Computed properties of Cs3KAg2As2 (Pm)

Cs3KAg2As2 was modelled from K2AgBi (C2221) by replacing 75% of the K by Cs in an ordered pattern, then replacing Bi by As.

How was it computed?
We optimised the atoms and lattice with plane-wave PBE in VASP, keeping the symmetry. We then ran the hybrid HSE06@PBE (GPAW) and RPBE (GPAW) on the result. For comparison we relaxed it with the machine-learned potential PET-OMat-S.

Computing times, on virtual CPUs of a shared server
Method | k-points | One run
PBE (VASP) | 4×4×4 | not given
RPBE (GPAW) | 4×4×4 | 3.5 min on 2 CPUs
HSE06@PBE (GPAW) | 2×2×2 | 82 s on 2 CPUs
PET-OMat-S | n/a | under 1 s on 1 CPU
One run is the wall time to compute the 8-atom cell from scratch, at fixed geometry with those k-points, plus any analysis of its bands, orbitals and charges, which differs between methods.

Where are the atoms?
The crystal is monoclinic, Pm (No. 6), with a = 6.792 Å, b = 6.475 Å, c = 6.991 Å, β = 106.4°. Its sites are Cs 1b (0.041, 1/2, 0.683), 1a (0.969, 0, 0.320), 1b (0.688, 1/2, 0.016); K 1a (0.324, 0, 0.999); Ag 2c (0.499, 0.252, 0.493); As 1b (0.263, 1/2, 0.245), 1a (0.718, 0, 0.750).

What is known of its stability?
At 0 K, PBE finds no imaginary vibration at the zone centre.

What does the calculation predict?
Property | Method and value
Band gap (eV) | PBE gives 0.90, HSE06@PBE gives 1.51, RPBE gives 1.03
Formation energy (eV/atom) | PBE gives −0.368, PET-OMat-S gives −0.369
Volume per atom (Å³) | PBE gives 36.86, PET-OMat-S gives 37.06
Bulk modulus (GPa) | PBE gives 15, PET-OMat-S gives 13
Harmonic-mean electron mass (m_e) | PBE gives 0.283, RPBE gives 0.317
Harmonic-mean hole mass (m_e) | PBE gives 1.75, RPBE gives 1.84
Shear modulus (GPa) | PBE gives 6, PET-OMat-S gives 6
Debye temperature from elasticity (K) | PBE gives 113, PET-OMat-S gives 112
Highest TO phonon at Γ (cm⁻¹) | PBE gives 203, PET-OMat-S gives 200

In PBE the gap is direct; the valence edge is mainly As p and Ag d.